Tetragonal W2CuNiAl8 from first principles

W2CuNiAl8 was derived from MoCuAl4 (I422; itself made from Al2Cu by substitution) by replacing 50% of the Cu by Ni in an ordered pattern, then replacing Mo by W.

How was it computed?
Structure relaxed by PBEsol in the program VASP. Relaxed separately: the machine-learned potential SevenNet-l3i5.

Computing times, on virtual CPUs of a shared Intel Xeon (Granite Rapids) server
Method | k-points | One run
PBEsol (VASP) | 5×5×6 | not given
r2SCAN (our DFT code) | 5×5×6 | 52 s on 1 CPU
SevenNet-l3i5 | n/a | under 1 s on 1 CPU
One run is the wall time to compute the 12-atom cell from scratch, at fixed geometry with those k-points, plus any analysis of its bands, orbitals and charges, which differs between methods.

The density of states is a broadened average over interpolated bands, and can be 20% or more from the value at the Fermi level itself. The properties listed below are for a state with no moment on Ni.

Where are the atoms?
The crystal is tetragonal (P4/mmm). Its primitive cell in fractional coordinates:
a, b, c = 6.142, 6.142, 5.506 Å; α, β, γ = 90°, 90°, 90°
Al 0.7529 0.7529 0.2536
Al 0.2471 0.2471 0.7464
Al 0.2471 0.7529 0.2536
Al 0.7529 0.2471 0.7464
Al 0.7529 0.2471 0.2536
Al 0.2471 0.7529 0.7464
Al 0.2471 0.2471 0.2536
Al 0.7529 0.7529 0.7464
Ni 0 0 0.5
Cu 0.5 0.5 0
W 0 0 0
W 0.5 0.5 0.5

What does the calculation predict?
Property | PBEsol | SevenNet-l3i5
Formation energy (eV/atom) | −0.153 | −0.162
Volume per atom (Å³) | 17.31 | 17.68
Bulk modulus (GPa) | n/a | 114
Density of states within 0.4 eV of E_F (states/eV per atom) | 0.19 | n/a

It has no band gap in PBEsol, and the states at the Fermi level are mainly Ni d and W d. The force field EAM disagrees on the volume per atom, giving 20.58 Å³.

What is known of its stability?
At 0 K, SevenNet-l3i5 finds no imaginary vibration at the zone centre.